Relaxed structures: La3YO6

One point defect at a time was put into La3YO6: O vacancy; La vacancy (site 2 of 3); Y-on-La antisite (site 2 of 3). The perfect cell has 30 atoms. Its lattice was held, and the atoms relaxed.

La3YO6 (P-6m2), relaxed in r2SCAN:
{"group": "P-6m2", "cell": {"a": 6.253, "c": 6.443}, "sites": [["La", "1a", 0, 0, 0], ["La", "1e", "2/3", "1/3", 0], ["La", "1f", "2/3", "1/3", 0.5], ["O", "6n", 0.3253, 0.1627, 0.2574], ["Y", "1b", 0, 0, 0.5]]}

La3YO6 (P-6m2), relaxed in PBEsol:
{"group": "P-6m2", "cell": {"a": 6.205, "c": 6.394}, "sites": [["La", "1b", 0, 0, 0.5], ["La", "1e", "2/3", "1/3", 0], ["La", "1f", "2/3", "1/3", 0.5], ["O", "6n", 0.3256, 0.1628, 0.2428], ["Y", "1a", 0, 0, 0]]}

A neutral O vacancy in La3YO6 (P-6m2), 30-atom cell, spin-polarized, relaxed in r2SCAN:
29
Lattice="6.253 0 6.4429 -3.1265 5.4153 6.4429 -3.1265 -5.4153 6.4429" pbc="T T T"
Y -0.01 0.007 1.621
O -0.026 -1.755 3.167
O -1.526 0.874 3.17
La 0.01 0.024 4.832
O -1.572 -4.534 6.487
O 0.027 -1.778 6.492
O -1.525 0.865 6.492
O 1.526 0.885 6.488
O 4.727 0.899 6.49
O -3.126 3.662 6.498
Y -0.004 0.004 8.045
La -3.105 1.816 8.025
La -0.034 -3.59 8.067
La 3.116 1.781 8.055
O -1.592 -4.507 9.6
O -0.008 -1.765 9.615
O -1.527 0.9 9.634
O 1.517 0.851 9.628
La 0.013 -0.007 11.249
La -3.232 1.878 11.209
La 0 -3.607 11.283
La 3.137 1.793 11.267
O -0.058 -1.722 12.94
O 1.453 0.891 12.951
Y 0.124 -0.08 14.59
O -1.496 0.849 15.966
O 0.06 -1.784 16.085
O 1.55 0.867 16.079
La -0.02 -0.013 17.75

A neutral O vacancy in La3YO6 (P-6m2), 30-atom cell, spin-polarized, relaxed in PBEsol:
29
Lattice="6.2047 0 6.3941 -3.1023 5.3734 6.3941 -3.1023 -5.3734 6.3941" pbc="T T T"
Y -0.009 0.006 1.607
O -0.028 -1.744 3.144
O -1.515 0.868 3.149
La 0.009 0.023 4.794
O -1.555 -4.501 6.436
O 0.032 -1.766 6.44
O -1.514 0.857 6.442
O 1.516 0.878 6.437
O 4.691 0.894 6.441
O -3.101 3.632 6.446
La -0.036 -3.561 8.006
Y -0.002 0.004 7.983
La -3.083 1.801 7.965
La 3.093 1.769 7.995
O -1.578 -4.47 9.528
O -0.008 -1.753 9.542
O 1.506 0.843 9.555
O -1.517 0.895 9.568
La -3.204 1.863 11.125
La 0 -3.582 11.199
La 0.015 -0.01 11.162
La 3.112 1.78 11.184
O -0.061 -1.709 12.839
O 1.439 0.888 12.85
Y 0.12 -0.079 14.478
O -1.487 0.845 15.848
O 0.059 -1.77 15.965
O 1.538 0.863 15.959
La -0.018 -0.011 17.614

A neutral La vacancy (site 2 of 3) in La3YO6 (P-6m2), 30-atom cell, spin-polarized, relaxed in r2SCAN:
{"group": "R32", "cell": {"a": 10.831, "c": 19.329}, "sites": [["La", "3b", 0, 0, 0.5], ["La", "6c", 0, 0, 0.1503], ["La", "6c", 0, 0, 0.3282], ["La", "9d", 0, 0.3121, 0], ["O", "18f", 0, 0.1686, 0.4174], ["O", "18f", 0.0026, 0.1715, 0.2478], ["O", "18f", 0.0044, 0.1864, 0.9059], ["Y", "9e", 0, 0.326, 0.5]]}

A neutral La vacancy (site 2 of 3) in La3YO6 (P-6m2), 30-atom cell, spin-polarized, relaxed in PBEsol:
{"group": "R32", "cell": {"a": 10.747, "c": 19.182}, "sites": [["La", "3b", 0, 0, 0.5], ["La", "6c", 0, 0, 0.1519], ["La", "6c", 0, 0, 0.3277], ["La", "9d", 0, 0.3125, 0], ["O", "18f", 0.0002, 0.1831, 0.906], ["O", "18f", 0.001, 0.1724, 0.2482], ["O", "18f", 0.0011, 0.1683, 0.5828], ["Y", "9e", 0, 0.3262, 0.5]]}

A neutral Y-on-La antisite (site 2 of 3) in La3YO6 (P-6m2), 30-atom cell, relaxed in r2SCAN:
{"group": "R32", "cell": {"a": 10.831, "c": 19.329}, "sites": [["La", "3b", 0, 0, 0.5], ["La", "6c", 0, 0, 0.1643], ["La", "6c", 0, 0, 0.332], ["La", "9d", 0, 0.3281, 0], ["O", "18f", 0.0006, 0.1642, 0.0814], ["O", "18f", 0.0027, 0.1737, 0.7541], ["O", "18f", 0.0039, 0.1732, 0.5808], ["Y", "3a", 0, 0, 0], ["Y", "9e", 0, 0.3332, 0.5]]}

A neutral Y-on-La antisite (site 2 of 3) in La3YO6 (P-6m2), 30-atom cell, relaxed in PBEsol:
{"group": "R32", "cell": {"a": 10.747, "c": 19.182}, "sites": [["La", "3b", 0, 0, 0.5], ["La", "6c", 0, 0, 0.1646], ["La", "6c", 0, 0, 0.3322], ["La", "9d", 0, 0.3282, 0], ["O", "18f", 0.0006, 0.1642, 0.0815], ["O", "18f", 0.0027, 0.1735, 0.7539], ["O", "18f", 0.0037, 0.173, 0.5809], ["Y", "3a", 0, 0, 0], ["Y", "9e", 0, 0.3334, 0.5]]}
